Orthorhombic Ni4AuCuSn2 from first principles

The starting structure is that of Ni3Sn (P6_3/mmc), with 1/6 of the Ni replaced by Cu and 1/6 of the Ni replaced by Au in one ordered arrangement.

How was it computed?
PBEsol: plane-wave DFT (VASP), gave the structure
SevenNet-l3i5: machine-learned potential, relaxed for itself

Computing times, on virtual CPUs of a shared server
Method | k-points | One run
PBEsol (VASP) | 8×7×7 | not given
SCAN (GPAW) | 8×7×7 | 7.5 min on 8 CPUs
SevenNet-l3i5 | n/a | 1.1 s on 1 CPU
One run is the wall time to compute the 8-atom cell from scratch, at fixed geometry with those k-points, plus any analysis of its bands, orbitals and charges, which differs between methods.

The density of states is a broadened average over interpolated bands, and can be 20% or more from the value at the Fermi level itself. The properties listed below are for a state with no moment on Ni. The k-mesh alone can make changes of about 3% in the density of states, so its trend here is hardly resolved.

What does the calculation predict?
Method | Formation energy (eV/atom) | Volume per atom (Å³) | Bulk modulus (GPa) | Density of states at E_F (states/eV per atom)
PBEsol | −0.145 | 13.61 | n/a | 0.59
SevenNet-l3i5 | −0.118 | 14.23 | 139 | n/a

It has no band gap in PBEsol, and the states at the Fermi level are mainly Ni d.

What is known of its stability?
At 0 K, SevenNet-l3i5 finds no imaginary vibration in a supercell of 64 atoms.

Where are the atoms?
The crystal is orthorhombic, Amm2 (No. 38), with a = 4.305 Å, b = 5.627 Å, c = 8.987 Å. Its sites are Ni 4e (1/2, 0.248, 0.404), 4d (0, 0.261, 0.092); Cu 2a (0, 0, 0.860); Sn 2b (1/2, 0, 0.661), 2a (0, 0, 0.346); Au 2b (1/2, 0, 0.141).